Computed properties of HfZrSnGeO8 (Pm)

This crystal was modelled from HfSn2GeO8 (P2/m; itself made from SnO2 by substitution) by replacing 50% of the Sn by Zr in an ordered pattern.

VASP relaxed the cell in PBEsol, with PBE PAW potentials (O, Ge_d, Zr_sv, Sn_d, Hf_pv), a 520 eV cutoff, Gaussian smearing of 0.02 eV. That geometry also served for the hybrid HSE06@PBE (GPAW). A copy was also relaxed with the machine-learned potential SevenNet-l3i5.

Computing times, on virtual CPUs of a shared server
Method | k-points | One run
PBEsol (VASP) | 6×8×3 | not given
mBJ (VASP) | 6×8×3 | not given
HSE06@PBE (GPAW) | 3×5×2 | 4.8 min on 4 CPUs
SevenNet-l3i5 | n/a | under 1 s on 1 CPU
One run is the wall time to compute the 12-atom cell from scratch, at fixed geometry with those k-points, plus any analysis of its bands, orbitals and charges, which differs between methods.

The crystal is monoclinic, Pm (No. 6), with a = 4.711 Å, b = 3.152 Å, c = 9.442 Å, β = 90.7°. Its sites are O 1a (0.318, 0, 0.088), 1b (0.782, 1/2, 0.138), 1b (0.212, 1/2, 0.861), 1a (0.682, 0, 0.907), 1a (0.302, 0, 0.602), 1b (0.810, 1/2, 0.660), 1b (0.193, 1/2, 0.340), 1a (0.695, 0, 0.403); Ge 1b (0.502, 1/2, 0.998); Zr 1a (0.998, 0, 0.239); Sn 1a (0.006, 0, 0.762); Hf 1b (0.501, 1/2, 0.502).

Property | PBEsol | HSE06@PBE | SevenNet-l3i5
Band gap (eV) | 2.04 | 3.85 | n/a
Formation energy (eV/atom) | −2.634 | n/a | −2.486
Volume per atom (Å³) | 11.68 | n/a | 12.10
Mean static permittivity | 20.4 | n/a | n/a
Bulk modulus (GPa) | 214 | n/a | 196

In PBEsol the gap is direct; the valence edge is mainly O p.

At 0 K, PBEsol finds no imaginary vibration at the zone centre.